Relaxed structures: Ir4Si5

In Ir4Si5, one Ir atom in 16 (next to 3 Ir and 7 Si) was replaced by Cd, Sn or Sb. All runs used one cell of 36 atoms, in which the atoms and the lattice relaxed.

Ir4Si5 (P21/m), relaxed in r2SCAN:
{"group": "P2_1/m", "cell": {"a": 5.911, "b": 3.622, "c": 12.376, "beta": 100.14}, "sites": [["Ir", "2e", 0.1045, 0.75, 0.2734], ["Ir", "2e", 0.2176, 0.75, 0.049], ["Ir", "2e", 0.2945, 0.75, 0.7305], ["Ir", "2e", 0.2995, 0.75, 0.5009], ["Si", "2e", 0.0294, 0.75, 0.8584], ["Si", "2e", 0.1083, 0.25, 0.5744], ["Si", "2e", 0.3563, 0.25, 0.3628], ["Si", "2e", 0.4679, 0.75, 0.2246], ["Si", "2e", 0.4943, 0.75, 0.922]]}

Ir4Si5 (P21/m), relaxed in PBEsol:
{"group": "P2_1/m", "cell": {"a": 5.869, "b": 3.628, "c": 12.334, "beta": 100.11}, "sites": [["Ir", "2e", 0.1029, 0.75, 0.2731], ["Ir", "2e", 0.2148, 0.75, 0.0492], ["Ir", "2e", 0.2915, 0.75, 0.7295], ["Ir", "2e", 0.3011, 0.75, 0.5], ["Si", "2e", 0.0251, 0.75, 0.8588], ["Si", "2e", 0.1108, 0.25, 0.5748], ["Si", "2e", 0.3537, 0.25, 0.3628], ["Si", "2e", 0.47, 0.75, 0.2252], ["Si", "2e", 0.4944, 0.75, 0.9217]]}

Cd substituting for Ir (next to 3 Ir and 7 Si) in Ir4Si5 (P21/m), 1 in 16, relaxed in r2SCAN:
36
Lattice="-5.9012 3.6844 -0.0055 -5.9012 -3.6844 -0.0055 3.7593 0 12.1809" pbc="T T T"
Ir -4.641 2.763 0.547
Ir -4.717 -0.921 0.621
Si -8.972 0.926 0.961
Si -3.07 0.916 0.966
Si -6.343 -2.748 1.742
Si -6.343 0.906 1.742
Si -3.588 2.763 2.737
Si -3.591 -0.921 2.752
Ir -8.2 0.92 3.27
Ir -2.299 0.922 3.276
Ir -5.856 2.763 3.28
Ir -5.854 -0.921 3.352
Si -4.588 -2.769 4.396
Si -4.588 0.926 4.396
Si -1.582 -0.921 5.12
Si -7.443 -0.921 5.166
Ir -2.852 -2.79 6.063
Ir -5.2 -0.921 6.142
Ir -2.852 0.947 6.063
Ir -5.201 2.763 6.066
Si -0.606 0.85 6.898
Si -6.508 0.992 6.892
Si -3.312 -0.921 7.582
Si -3.472 2.763 7.747
Ir -2.211 -2.727 8.842
Cd -6.008 -0.921 8.752
Ir -2.211 0.885 8.842
Ir 0.147 -0.921 8.921
Si 1.484 0.865 9.543
Si -4.417 0.977 9.537
Si -1.664 -0.921 10.499
Si -1.961 2.763 10.558
Si -4.865 -0.921 11.274
Si 0.96 -0.921 11.298
Ir -3.226 -2.748 11.611
Ir -3.226 0.906 11.611

Cd substituting for Ir (next to 3 Ir and 7 Si) in Ir4Si5 (P21/m), 1 in 16, relaxed in PBEsol:
36
Lattice="-5.8564 3.6891 -0.0011 -5.8564 -3.6891 -0.0011 3.7219 0 12.1354" pbc="T T T"
Ir -4.702 -0.922 0.622
Ir -4.639 2.767 0.554
Si -8.914 0.928 0.968
Si -3.058 0.916 0.969
Si -6.272 -2.754 1.737
Si -6.272 0.909 1.737
Si -3.554 2.767 2.74
Si -3.557 -0.922 2.754
Ir -5.823 -0.922 3.341
Ir -8.126 0.921 3.277
Ir -2.27 0.924 3.278
Ir -5.825 2.767 3.271
Si -4.573 -2.77 4.387
Si -4.573 0.925 4.387
Si -1.588 -0.922 5.1
Si -7.406 -0.922 5.154
Ir -5.151 2.767 6.036
Ir -2.842 -2.79 6.054
Ir -5.152 -0.922 6.117
Ir -2.842 0.945 6.054
Si -0.591 0.848 6.877
Si -6.447 0.996 6.876
Si -3.274 -0.922 7.574
Si -3.434 2.767 7.723
Cd -5.963 -0.922 8.717
Ir -2.182 -2.737 8.82
Ir -2.182 0.893 8.82
Ir 0.13 -0.922 8.868
Si 1.455 0.874 9.489
Si -4.401 0.971 9.488
Si -1.678 -0.922 10.458
Si -1.959 2.767 10.512
Si -4.841 -0.922 11.247
Si 0.945 -0.922 11.25
Ir -3.209 -2.75 11.57
Ir -3.209 0.905 11.57

Sn substituting for Ir (next to 3 Ir and 7 Si) in Ir4Si5 (P21/m), 1 in 16, relaxed in r2SCAN:
36
Lattice="-5.8897 3.7205 -0.0052 -5.8897 -3.7205 -0.0052 3.7516 0 12.1573" pbc="T T T"
Ir -4.605 2.79 0.54
Ir -4.718 -0.93 0.622
Si -8.96 0.948 0.969
Si -3.071 0.913 0.975
Si -6.329 -2.774 1.754
Si -6.329 0.913 1.754
Si -3.576 2.79 2.74
Si -3.591 -0.93 2.758
Ir -8.19 0.932 3.271
Ir -2.3 0.929 3.276
Ir -5.854 2.79 3.258
Ir -5.854 -0.93 3.364
Si -4.6 -2.794 4.374
Si -4.6 0.934 4.374
Si -1.607 -0.93 5.082
Si -7.461 -0.93 5.15
Ir -5.2 2.79 6.033
Ir -2.872 -2.811 6.055
Ir -2.872 0.95 6.055
Ir -5.218 -0.93 6.189
Si -6.51 1.036 6.846
Si -0.62 0.824 6.851
Si -3.245 -0.93 7.558
Si -3.47 2.79 7.718
Sn -5.962 -0.93 8.738
Ir -2.162 -2.77 8.821
Ir -2.162 0.91 8.821
Ir 0.145 -0.93 8.879
Si 1.502 0.852 9.499
Si -4.388 1.008 9.494
Si -1.651 -0.93 10.468
Si -1.998 2.79 10.566
Si -4.789 -0.93 11.341
Si 0.951 -0.93 11.268
Ir -3.225 -2.77 11.594
Ir -3.225 0.91 11.594

Sn substituting for Ir (next to 3 Ir and 7 Si) in Ir4Si5 (P21/m), 1 in 16, relaxed in PBEsol:
36
Lattice="-5.8456 3.7265 -0.0016 -5.8456 -3.7265 -0.0016 3.7159 0 12.1131" pbc="T T T"
Ir -4.606 2.795 0.548
Ir -4.707 -0.932 0.623
Si -8.906 0.948 0.975
Si -3.06 0.915 0.977
Si -6.257 -2.78 1.748
Si -6.257 0.916 1.748
Si -9.386 -0.932 2.742
Si -3.556 -0.932 2.757
Ir -5.821 2.795 3.247
Ir -8.116 0.933 3.275
Ir -2.271 0.93 3.277
Ir -5.823 -0.932 3.353
Si -4.583 -2.795 4.366
Si -4.583 0.932 4.366
Si -7.423 -0.932 5.141
Si -1.61 -0.932 5.061
Ir -2.858 -2.81 6.046
Ir -2.858 0.946 6.046
Ir -5.142 2.795 5.999
Ir -5.165 -0.932 6.161
Si -0.599 0.819 6.827
Si -6.445 1.044 6.825
Si -3.207 -0.932 7.554
Si -3.427 2.795 7.692
Sn -5.927 -0.932 8.701
Ir -2.136 -2.78 8.799
Ir 0.126 -0.932 8.825
Ir -2.136 0.916 8.799
Si -4.37 1.008 9.45
Si 1.475 0.855 9.452
Si -1.668 -0.932 10.43
Si -2.009 2.795 10.526
Si 0.936 -0.932 11.226
Si -4.769 -0.932 11.307
Ir -3.204 -2.772 11.556
Ir -3.204 0.909 11.556

Sb substituting for Ir (next to 3 Ir and 7 Si) in Ir4Si5 (P21/m), 1 in 16, relaxed in r2SCAN:
36
Lattice="-5.8801 3.7263 0.0041 -5.8801 -3.7263 0.0041 3.7263 0 12.177" pbc="T T T"
Ir -4.722 -0.932 0.622
Ir -4.64 2.795 0.568
Si -3.089 0.906 0.987
Si -8.969 0.957 0.991
Si -6.332 -2.784 1.768
Si -6.332 0.921 1.768
Si -3.605 -0.932 2.768
Si -3.583 2.795 2.756
Ir -8.192 0.935 3.29
Ir -2.312 0.928 3.286
Ir -5.861 2.795 3.279
Ir -5.867 -0.932 3.369
Si -4.608 -2.795 4.385
Si -4.608 0.932 4.385
Si -1.618 -0.932 5.09
Si -7.46 -0.932 5.164
Ir -5.199 2.795 6.044
Ir -2.88 -2.817 6.071
Ir -2.88 0.953 6.071
Ir -5.227 -0.932 6.214
Si -0.628 0.816 6.863
Si -6.508 1.047 6.868
Si -3.221 -0.932 7.572
Si -3.464 2.795 7.735
Ir -2.145 -2.773 8.839
Sb -5.877 -0.932 8.783
Ir -2.145 0.91 8.839
Ir 0.147 -0.932 8.887
Si 1.506 0.844 9.493
Si -4.374 1.019 9.497
Si -1.653 -0.932 10.483
Si -1.987 2.795 10.585
Si 0.924 -0.932 11.285
Si -4.788 -0.932 11.461
Ir -3.268 -2.789 11.631
Ir -3.268 0.926 11.631

Sb substituting for Ir (next to 3 Ir and 7 Si) in Ir4Si5 (P21/m), 1 in 16, relaxed in PBEsol:
36
Lattice="-5.8354 3.7339 0.0071 -5.8354 -3.7339 0.0071 3.6917 0 12.1278" pbc="T T T"
Ir -4.711 -0.933 0.625
Ir -4.634 2.8 0.572
Si -3.076 0.911 0.988
Si -8.911 0.956 0.995
Si -6.257 -2.789 1.761
Si -6.257 0.922 1.761
Si -3.565 -0.933 2.766
Si -3.546 2.8 2.757
Ir -8.116 0.936 3.292
Ir -2.28 0.931 3.285
Ir -5.826 2.8 3.265
Ir -5.832 -0.933 3.359
Si -4.589 -2.798 4.375
Si -4.589 0.931 4.375
Si -1.619 -0.933 5.066
Si -7.421 -0.933 5.153
Ir -5.136 2.8 6.005
Ir -2.863 -2.815 6.058
Ir -2.863 0.948 6.058
Ir -5.17 -0.933 6.185
Si -0.604 0.81 6.836
Si -6.44 1.057 6.843
Si -3.179 -0.933 7.563
Si -3.421 2.8 7.704
Sb -5.858 -0.933 8.741
Ir -2.123 -2.785 8.813
Ir 0.123 -0.933 8.83
Ir -2.123 0.918 8.813
Si 1.477 0.847 9.445
Si -4.359 1.02 9.452
Si -1.674 -0.933 10.443
Si -2.01 2.8 10.547
Si 0.911 -0.933 11.24
Si -4.771 -0.933 11.406
Ir -3.238 -2.787 11.584
Ir -3.238 0.92 11.584
